Computed properties of LiYTe2 (P3m1)

The starting structure is a calculated one from the Alexandria database (agm003097245).

Structure relaxed by r2SCAN in the program VASP. Also run on that structure: the hybrid HSE06 (VASP).

Computing times, on virtual CPUs of a shared Intel Xeon server
Method | k-points | One run
r2SCAN (VASP) | 8×8×4 | not given
v2-sregTM (VASP) | 8×8×4 | not given
MS2 (GPAW) | 8×8×4 | 86 s on 2 CPUs
DD-r2SCANH (VASP) | 5×5×2 | not given
HSE06 (VASP) | 5×5×3 | not given
RPA@r2SCAN (VASP) | n/a | not given
One run is the wall time to compute the 4-atom cell from scratch, at fixed geometry with those k-points, plus any analysis of its bands, orbitals and charges, which differs between methods. One run of DD-r2SCANH (VASP) leaves out the run for its permittivity. Semilocal runs correct the energies, forces and stresses of HSE06 (VASP) for a coarse k-mesh, and a single run's time leaves them out. The RPA's time for a cell covers about twenty starts of its program, on the primitive cell and several k-meshes, which count as one run.

Spin-orbit coupling is left out of the gap, though the crystal holds Te. A mobility here is the drift mobility that phonons alone allow, with no impurities, defects or alloy disorder; a Hall mobility can be 0.6 to 2 times that. It is from the Boltzmann equation at the r2SCAN geometry, with bands fitted to a separate HSE06 run and spin–orbit coupling added. The phonons and couplings are PBEsol's, as the program for them takes no meta-GGA. The phonons are adjusted to match the speeds of sound and zone-centre vibrations of r2SCAN (VASP), and PBEsol's permittivity is lowered by a rule tuned to measured ones. In tests with r2SCAN the mobility was 0.7 to 1.2 times the highest measured one for the purest crystals (Si, Ge, GaAs and InP). Across 33 crystals this ratio was typically 1.3, as it was with PBEsol, and between 0.8 and 5 in four cases out of five. A change of under about 10% can be numerical. The HSE06 k-mesh is coarse, which can put its gap about 0.05 eV off.

The crystal is trigonal (P3m1). Its primitive cell in POSCAR format:
LiYTe2
1.0
4.4008 0 0
-2.2004 3.8112 0
0 0 7.512
Li Y Te
1 1 2
Direct
0 0 0.9985
0.3333 0.6667 0.414
0 0 0.6348
0.6667 0.3333 0.165

Property | Method and value
Band gap (eV) | r2SCAN gives 1.72, HSE06 gives 2.06
Formation energy (eV/atom) | r2SCAN gives −1.542
Volume per atom (Å³) | r2SCAN gives 31.50
Electron mobility at 300 K (mean over directions), in cm²/(V s) | r2SCAN gives 22.1

In r2SCAN the gap is indirect; the valence edge is mainly Te p; the conduction edge is mainly Y d. PBEsol in the program Quantum ESPRESSO disagrees on the band gap, giving 1.16 eV.

At 0 K, r2SCAN finds no imaginary vibration at the zone centre. The RPA's numerical error is about 5 meV per atom in a crystal with a clear gap and 15 in one without, or at times three times that, so it doesn't resolve smaller differences. In RPA@r2SCAN (VASP), at the r2SCAN geometry, this crystal's formation energy from the elements is −1.515 eV/atom.